Computed properties of Ta8Ag3Au (P1)

This crystal was modelled from V2Au (C2/m) by replacing V by Ta, then replacing 75% of the Au by Ag in an ordered pattern.

Structure relaxed by r2SCAN in our DFT code. Also run on that structure: the hybrid HSE06 (our DFT code). Relaxed separately: PBEsol (our DFT code).

Computing times, on virtual CPUs of a shared AMD EPYC server
Method | k-points | One run
r2SCAN (our DFT code) | 6×5×5 | 4.3 min on 1 CPU
r2SCAN (VASP) | 6×5×5 | not given
PBEsol (our DFT code) | 6×5×5 | 3 min on 1 CPU
rMS-RPBEl (VASP) | 6×5×5 | not given
HSE06 (our DFT code) | 6×5×5 | 2.7 min on 8 CPUs
HSE12s (our DFT code) | 6×5×5 | 3 min on 8 CPUs
One run is the wall time to compute the 12-atom cell from scratch, at fixed geometry with those k-points, plus any analysis of its bands, orbitals and charges, which differs between methods.

HSE06 tends to make a metal's bands too wide and its moments too large, so a GGA is often nearer to measurement. The density of states is a broadened average over interpolated bands, and can be 20% or more from the value at the Fermi level itself. The k-mesh alone can make changes of about 3% in the density of states, so its trend here is hardly resolved.

The crystal is triclinic (P1). Its primitive cell in fractional coordinates:
a, b, c = 5.49, 6.803, 7.168 Å; α, β, γ = 118.33°, 112.99°, 71.98°
Ta 0.0114 0.8793 0.7644
Ta 0.0088 0.3803 0.7651
Ta 0.9891 0.1205 0.2352
Ta 0.986 0.6207 0.2343
Ta 0.3198 0.7111 0.083
Ta 0.3187 0.2114 0.0811
Ta 0.6801 0.2879 0.9176
Ta 0.6826 0.7898 0.9192
Ag 0.3418 0.9545 0.5809
Ag 0.3374 0.4568 0.5814
Ag 0.6591 0.5439 0.4202
Au 0.6651 0.0438 0.4174

Property | Method and value
Formation energy (eV/atom) | r2SCAN gives 0.192, PBEsol gives 0.154
Volume per atom (Å³) | r2SCAN gives 17.87, PBEsol gives 17.47
Density of states within 0.4 eV of E_F (states/eV per atom) | r2SCAN gives 0.77, HSE06 gives 0.63, PBEsol gives 0.81

It has no band gap in r2SCAN, and the states at the Fermi level are mainly Ta d. It has none in HSE06 or HSE12s either.

At 0 K, the machine-learned potential PET-OMat-S finds no imaginary vibration in a supercell of 48 atoms. In r2SCAN it is unstable against its elements.